Relaxed structures: GaAl2P3

In GaAl2P3, one Ga atom in 4 was replaced by Zn or Cd. All runs used one cell of 24 atoms, in which the atoms and the lattice relaxed.

Zn substituting for Ga in GaAl2P3 (P3m1), 1 in 4, relaxed in LDA:
{"group": "P3m1", "cell": {"a": 7.641, "c": 9.422}, "sites": [["Al", "1b", "1/3", "2/3", 0.9982], ["Al", "1c", "2/3", "1/3", 0.3356], ["Al", "3d", 0.1653, 0.3306, 0.333], ["Al", "3d", 0.3346, 0.1673, 0.9983], ["Ga", "3d", 0.5013, 0.0027, 0.6667], ["P", "1a", 0, 0, 0.4189], ["P", "1b", "1/3", "2/3", 0.7488], ["P", "1c", "2/3", "1/3", 0.0863], ["P", "3d", 0.0009, 0.5005, 0.4185], ["P", "3d", 0.1669, 0.3338, 0.083], ["P", "3d", 0.3306, 0.1653, 0.7501], ["Zn", "1a", 0, 0, 0.6636]]}

Cd substituting for Ga in GaAl2P3 (P3m1), 1 in 4, relaxed in LDA:
{"group": "P3m1", "cell": {"a": 7.681, "c": 9.492}, "sites": [["Al", "1b", "1/3", "2/3", 0.9953], ["Al", "1c", "2/3", "1/3", 0.3396], ["Al", "3d", 0.1671, 0.3342, 0.3299], ["Al", "3d", 0.3373, 0.1686, 0.0028], ["Cd", "1a", 0, 0, 0.661], ["Ga", "3d", 0.5001, 0.0002, 0.6653], ["P", "1a", 0, 0, 0.4022], ["P", "1b", "1/3", "2/3", 0.7479], ["P", "1c", "2/3", "1/3", 0.0931], ["P", "3d", 0.0016, 0.5008, 0.4185], ["P", "3d", 0.168, 0.336, 0.081], ["P", "3d", 0.3475, 0.1738, 0.7563]]}
